Crystal record: Hf6C (P-31m)

The starting structure is a calculated one, made by putting other elements into a structure from the Materials Project or the Crystallography Open Database and relaxing it with the learned potential PET-OMat.

We optimised the atoms and lattice with plane-wave r2SCAN in our DFT code, keeping the symmetry. For comparison we relaxed it with the hybrid HSE06 (our DFT code), PBEsol (our DFT code) and the machine-learned potential PET-OMAD-S.

Computing times, on virtual CPUs of a shared AMD EPYC server
Method | k-points | One run
r2SCAN (our DFT code) | 8×8×7 | 58 s on 1 CPU
r2SCAN (VASP) | 8×8×7 | not given
PBEsol (our DFT code) | 8×8×7 | 35 s on 1 CPU
r2SCAN+SOC (our DFT code) | 8×8×7 | 78 s on 2 CPUs
HSE12s (our DFT code) | 7×7×6 | 59 s on 8 CPUs
HSE06 (our DFT code) | 7×7×6 | 58 s on 8 CPUs
PET-OMAD-S | n/a | under 1 s on 1 CPU
One run is the wall time to compute the 7-atom cell from scratch, at fixed geometry with those k-points, plus any analysis of its bands, orbitals and charges, which differs between methods.

The formation energy's elemental references include diamond-cubic C. HSE06 tends to make a metal's bands too wide and its moments too large, so a GGA is often nearer to measurement. The density of states is a broadened average over interpolated bands, and can be 20% or more from the value at the Fermi level itself.

The crystal is trigonal (P-31m). Its primitive cell in extended XYZ format, in Å:
7
Lattice="5.5963 0 0 -2.7982 4.8466 0 0 0 5.2025" pbc="T T T"
C 0 0 0
Hf 1.827 0 1.327
Hf 3.769 0 3.876
Hf -0.913 1.582 1.327
Hf -1.885 3.264 3.876
Hf 1.885 3.264 1.327
Hf 0.913 1.582 3.876

Property | r2SCAN | HSE06 | PBEsol | PET-OMAD-S
Formation energy (eV/atom) | −0.296 | −0.295 | −0.250 | −0.259
Volume per atom (Å³) | 20.16 | 20.39 | 19.55 | 19.47
Bulk modulus (GPa) | n/a | n/a | 125 | 107
Density of states at E_F (states/eV per atom) | 0.58 | 0.38 | 0.70 | n/a
Shear modulus (GPa) | n/a | n/a | 71 | 57
Debye temperature from elasticity (K) | n/a | n/a | 286 | 256
Highest phonon at Γ (cm⁻¹) | n/a | 565 | 571 | 576

It has no band gap in r2SCAN, and the states at the Fermi level are mainly Hf d. It has none in HSE12s or HSE06 either.

At 0 K, PBEsol finds no imaginary vibration at the zone centre.